Relaxed structures: RbKRe4As4

Films of RbKRe4As4 with (010) faces were cut to different thicknesses. Each has the bulk's composition, and bare surfaces. Indices refer to the conventional cell of the ordered crystal (C2/m). On the tetragonal axes of the simpler crystal in which K and Rb aren't told apart, (010) is of the type {100}. The in-plane lattice was held at the bulk's, and all atoms relaxed.

The (010) surface of RbKRe4As4 (C2/m), 4.0 Å film, relaxed in LDA (VASP):
20
Lattice="7.2946 -0.0001 0 -3.1693 14.759 0 0 0 14.9766" pbc="T T F"
As 1.937 2.499 5.882
As 5.565 2.514 5.867
As -1.44 12.245 5.867
As 2.188 12.26 5.882
Re 0.114 3.966 6.771
Re 3.76 3.97 6.764
Re 0.365 10.789 6.764
Re 4.011 10.792 6.771
K 0 0 6.965
Rb 2.063 7.379 7.362
Rb 3.647 0 7.615
K -1.585 7.38 8.011
Re 1.95 3.409 8.212
Re 5.596 3.413 8.206
Re -1.47 11.346 8.206
Re 2.175 11.35 8.212
As 0.145 4.865 9.109
As 3.773 4.881 9.095
As 0.353 9.878 9.095
As 3.98 9.894 9.109

The (010) surface of RbKRe4As4 (C2/m), 5.9 Å film, relaxed in LDA (VASP):
30
Lattice="7.2946 -0.0001 0 -3.1693 14.759 0 0 0 16.9532" pbc="T T F"
Rb 2.063 7.379 6.102
K -1.585 7.38 6.275
As 5.619 2.183 6.358
As -1.493 12.576 6.358
As 1.954 2.391 6.505
As 2.171 12.368 6.505
Re 0.017 3.927 6.643
Re 3.917 3.906 6.649
Re 4.108 10.832 6.643
Re 0.208 10.853 6.649
K 0 0 8.477
Rb 3.647 0 8.477
Re 5.636 3.782 8.477
Re 1.979 3.953 8.477
As 0.144 5.624 8.477
As 3.843 5.611 8.477
As 0.283 9.148 8.477
As 3.981 9.135 8.477
Re 2.146 10.805 8.477
Re -1.511 10.977 8.477
Re 0.017 3.927 10.31
Re 3.917 3.906 10.304
Re 4.108 10.832 10.31
Re 0.208 10.853 10.304
As 1.954 2.391 10.448
As 2.171 12.368 10.448
As 5.619 2.183 10.595
As -1.493 12.576 10.595
K -1.585 7.38 10.679
Rb 2.063 7.379 10.851

The (010) surface of RbKRe4As4 (C2/m), 7.9 Å film, relaxed in LDA (VASP):
40
Lattice="7.2946 -0.0001 0 -3.1693 14.759 0 0 0 18.9298" pbc="T T F"
As 1.837 2.45 6.066
As 5.505 2.43 6.067
As -1.38 12.329 6.067
As 2.288 12.309 6.066
Rb 2.063 7.379 6.482
Re 0.035 4.042 6.677
Re 3.702 4.017 6.7
Re 0.424 10.742 6.7
Re 4.091 10.717 6.677
K -1.585 7.38 6.857
K 0 0 7.568
Rb 3.647 0 7.697
Re 1.961 3.688 8.276
Re 5.633 3.672 8.283
Re -1.507 11.087 8.283
Re 2.165 11.071 8.276
As 0.172 5.427 8.821
As 3.822 5.407 8.827
As 3.953 9.332 8.821
As 0.303 9.351 8.827
As 1.888 1.972 10.103
As 5.538 1.953 10.108
As -1.413 12.806 10.108
As 2.237 12.787 10.103
Re 0.077 3.707 10.647
Re 4.048 11.051 10.647
Re 3.749 3.692 10.654
Re 0.376 11.067 10.654
Rb 2.063 7.379 11.233
K -1.585 7.38 11.362
K 0 0 12.073
Re 2.008 3.363 12.23
Re 2.117 11.396 12.23
Re 5.675 3.338 12.253
Re -1.55 11.421 12.253
Rb 3.647 0 12.448
As 0.205 4.949 12.863
As 3.873 4.93 12.864
As 0.253 9.829 12.864
As 3.92 9.81 12.863
